FeGa6Ge2 (P-62m)

This crystal was modelled from FeAl6Ge2 (P-62m) by replacing Al by Ga.

Method
We optimised the atoms and lattice with plane-wave PBEsol in our DFT code, keeping the symmetry. For comparison we relaxed it with the hybrid HSE06 (our DFT code), the machine-learned potential MACE-MPA-0 and r2SCAN (our DFT code).

Computing times, on virtual CPUs of a shared AMD EPYC server
Method | k-points | One run
PBEsol (our DFT code) | 6×6×9 | 50 s on 1 CPU
r2SCAN+SOC (VASP) | 6×6×9 | not given
r2SCAN (our DFT code) | 6×6×9 | 39 s on 1 CPU
HSE06 (our DFT code) | 6×6×9 | 58 s on 8 CPUs
MACE-MPA-0 | n/a | under 1 s on 1 CPU
PBEsol+DMFT (w2dynamics) | 12×6×6 | not given
One run is the wall time to compute the 9-atom cell from scratch, at fixed geometry with those k-points, plus any analysis of its bands, orbitals and charges, which differs between methods. DMFT's k-points and times are for primitive cells, which can have fewer atoms, and one run covers its bands and all the iterations of its loop.

A machine-learned potential finds that this structure, once disturbed, distorts and gains at least 36 meV per atom. PBEsol: This metal's shear constants change too much with the k-mesh or smearing to give. The properties listed below are for a state with no moment on Fe. HSE06 tends to make a metal's bands too wide and its moments too large, so a GGA is often nearer to measurement. The density of states is a broadened average over interpolated bands, and can be 20% or more from the value at the Fermi level itself.

Properties
Formation energy (eV/atom): PBEsol gives −0.013, HSE06 gives 0.209, MACE-MPA-0 gives 0.005, r2SCAN gives 0.153
Volume per atom (Å³): PBEsol gives 16.26, HSE06 gives 16.51, MACE-MPA-0 gives 17.08, r2SCAN gives 16.50
Bulk modulus (GPa): PBEsol gives 84, HSE06 gives 84, r2SCAN gives 82
Density of states at E_F (states/eV per atom): PBEsol gives 0.37, HSE06 gives 0.24, r2SCAN gives 0.31
Highest phonon at Γ (cm⁻¹): PBEsol gives 253, HSE06 gives 257, MACE-MPA-0 gives 195, r2SCAN gives 260

It has no band gap in PBEsol. It has none in HSE06 either. Dynamical mean-field theory (PBEsol+DMFT in w2dynamics; U = 6.6 eV and J = 0.82 eV on Fe d) describes the paramagnet at 600 K. Such results depend on U and J. The paramagnet is a Fermi liquid. It has a mass enhancement of 1.2 and no large unscreened d moment.

Stability
At 0 K, PBEsol finds no imaginary vibration at the zone centre, though MACE-MPA-0 finds almost no stiffness against one strain.

Structure
The crystal is hexagonal (P-62m). Its primitive cell in POSCAR format:
FeGa6Ge2
1.0
6.8443 0 0
-3.4221 5.9273 0
0 0 3.6064
Ga Fe Ge
6 1 2
Direct
0.3628 0 0
0.6372 0.6372 0
0 0.3628 0
0.7555 0 0.5
0.2445 0.2445 0.5
0 0.7555 0.5
0 0 0
0.3333 0.6667 0.5
0.6667 0.3333 0.5